Relaxed structures: ZrSiS

In ZrSiS, one Si atom in 8 was replaced by Zn, As or Sb. All runs used one cell of 24 atoms, in which the atoms and the lattice relaxed.

ZrSiS (P4/nmm), relaxed in r2SCAN (VASP):
{"group": "P4/nmm", "origin": 2, "cell": {"a": 3.555, "c": 8.12}, "sites": [["S", "2c", 0.25, 0.25, 0.6236], ["Si", "2a", 0.25, 0.75, 0], ["Zr", "2c", 0.25, 0.25, 0.2687]]}

ZrSiS (P4/nmm), relaxed in PBEsol (GPAW):
{"group": "P4/nmm", "origin": 2, "cell": {"a": 3.524, "c": 8.003}, "sites": [["S", "2c", 0.25, 0.25, 0.6217], ["Si", "2a", 0.25, 0.75, 0], ["Zr", "2c", 0.25, 0.25, 0.2714]]}

Zn substituting for Si in ZrSiS (P4/nmm), 1 in 8, relaxed in r2SCAN (VASP):
{"group": "I-4m2", "cell": {"a": 7.095, "c": 16.327}, "sites": [["S", "8i", 0, 0.2488, 0.6893], ["S", "8i", 0, 0.2494, 0.1889], ["Si", "2b", 0, 0, 0.5], ["Si", "4f", 0, 0.5, 0.5008], ["Si", "8g", 0.2472, 0.2472, 0], ["Zn", "2a", 0, 0, 0], ["Zr", "8i", 0, 0.2509, 0.3649], ["Zr", "8i", 0, 0.2531, 0.8631]]}

Zn substituting for Si in ZrSiS (P4/nmm), 1 in 8, relaxed in PBEsol (GPAW):
{"group": "I-4m2", "cell": {"a": 7.027, "c": 16.109}, "sites": [["S", "8i", 0, 0.2488, 0.6902], ["S", "8i", 0, 0.2492, 0.1899], ["Si", "2b", 0, 0, 0.5], ["Si", "4f", 0, 0.5, 0.5006], ["Si", "8g", 0.2468, 0.2468, 0], ["Zn", "2a", 0, 0, 0], ["Zr", "8i", 0, 0.2509, 0.3637], ["Zr", "8i", 0, 0.2533, 0.8621]]}

As substituting for Si in ZrSiS (P4/nmm), 1 in 8, relaxed in r2SCAN (VASP):
{"group": "I-4m2", "cell": {"a": 7.143, "c": 16.175}, "sites": [["As", "2a", 0, 0, 0], ["S", "8i", 0, 0.2493, 0.1886], ["S", "8i", 0, 0.2504, 0.6897], ["Si", "2b", 0, 0, 0.5], ["Si", "4f", 0, 0.5, 0.0005], ["Si", "8g", 0.2437, 0.2437, 0.5], ["Zr", "8i", 0, 0.2501, 0.3653], ["Zr", "8i", 0, 0.2524, 0.8661]]}

As substituting for Si in ZrSiS (P4/nmm), 1 in 8, relaxed in PBEsol (GPAW):
{"group": "I-4m2", "cell": {"a": 7.072, "c": 15.982}, "sites": [["As", "2a", 0, 0, 0], ["S", "8i", 0, 0.2493, 0.1896], ["S", "8i", 0, 0.2504, 0.6906], ["Si", "2b", 0, 0, 0.5], ["Si", "4f", 0, 0.5, 0.0005], ["Si", "8g", 0.2442, 0.2442, 0.5], ["Zr", "8i", 0, 0.25, 0.364], ["Zr", "8i", 0, 0.252, 0.865]]}

Sb substituting for Si in ZrSiS (P4/nmm), 1 in 8, relaxed in r2SCAN (VASP):
{"group": "I-4m2", "cell": {"a": 7.203, "c": 16.208}, "sites": [["S", "8i", 0, 0.2488, 0.69], ["S", "8i", 0, 0.2493, 0.1887], ["Sb", "2a", 0, 0, 0], ["Si", "2b", 0, 0, 0.5], ["Si", "4f", 0, 0.5, 0.5002], ["Si", "8g", 0.2387, 0.2387, 0.5], ["Zr", "8i", 0, 0.2509, 0.3651], ["Zr", "8i", 0, 0.2573, 0.8634]]}

Sb substituting for Si in ZrSiS (P4/nmm), 1 in 8, relaxed in PBEsol (GPAW):
{"group": "I-4m2", "cell": {"a": 7.126, "c": 16.026}, "sites": [["S", "8i", 0, 0.2485, 0.6907], ["S", "8i", 0, 0.2492, 0.1896], ["Sb", "2a", 0, 0, 0], ["Si", "2b", 0, 0, 0.5], ["Si", "4f", 0, 0.5, 0.0001], ["Si", "8g", 0.2391, 0.2391, 0.5], ["Zr", "8i", 0, 0.2507, 0.364], ["Zr", "8i", 0, 0.2571, 0.8627]]}
